Relaxed structures: NiAl

Films of NiAl with (10-10) faces were cut to different thicknesses. Each has the bulk's composition, and bare surfaces. Indices refer to the conventional cell of the ordered crystal (R-3m). On the cubic axes of the simpler crystal in which Al and Ni aren't told apart, (10-10) is of the type {211}. The in-plane lattice was held at the bulk's, and all atoms relaxed.

The (10-10) surface of NiAl (R-3m), 3.9 Å film, relaxed in PBEsol (VASP):
10
Lattice="2.7008 0 0 0 11.5825 0 0 0 16.1185" pbc="T T F"
Al 0 1.513 6.744
Al 1.35 9.486 6.843
Ni 1.35 3.401 7.116
Ni 0 7.538 7.122
Ni 1.35 0 8.059
Al 1.35 5.791 8.059
Ni 0 4.044 8.996
Ni 1.35 8.182 9.003
Al 1.35 2.097 9.276
Al 0 10.069 9.375
